Relaxed structures: WMoS3Se

Biaxial strain was applied to WMoS3Se in the (0001) plane. Positive strain is tensile. The atoms and the rest of the lattice relaxed, so that the only stress is the imposed one.

WMoS3Se (P3m1), -0.75% biaxial strain in the (0001) plane, relaxed in PBE+D3(BJ) (GPAW):
{"group": "P3m1", "cell": {"a": 3.157, "c": 12.275}, "sites": [["Mo", "1b", "1/3", "2/3", 0.2523], ["S", "1b", "1/3", "2/3", 0.6154], ["S", "1c", "2/3", "1/3", 0.1251], ["S", "1c", "2/3", "1/3", 0.3798], ["Se", "1b", "1/3", "2/3", 0.8847], ["W", "1c", "2/3", "1/3", 0.7427]]}

WMoS3Se (P3m1), -2.25% biaxial strain in the (0001) plane, relaxed in PBE+D3(BJ) (GPAW):
{"group": "P3m1", "cell": {"a": 3.11, "c": 12.341}, "sites": [["Mo", "1b", "1/3", "2/3", 0.2523], ["S", "1b", "1/3", "2/3", 0.6146], ["S", "1c", "2/3", "1/3", 0.1244], ["S", "1c", "2/3", "1/3", 0.3804], ["Se", "1b", "1/3", "2/3", 0.8854], ["W", "1c", "2/3", "1/3", 0.7427]]}

WMoS3Se (P3m1), -2.25% biaxial strain in the (0001) plane, other dimensions held, relaxed in PBE+D3(BJ) (GPAW):
{"group": "P3m1", "cell": {"a": 3.11, "c": 12.238}, "sites": [["Mo", "1b", "1/3", "2/3", 0.2524], ["S", "1b", "1/3", "2/3", 0.6136], ["S", "1c", "2/3", "1/3", 0.1235], ["S", "1c", "2/3", "1/3", 0.3814], ["Se", "1b", "1/3", "2/3", 0.8865], ["W", "1c", "2/3", "1/3", 0.7427]]}
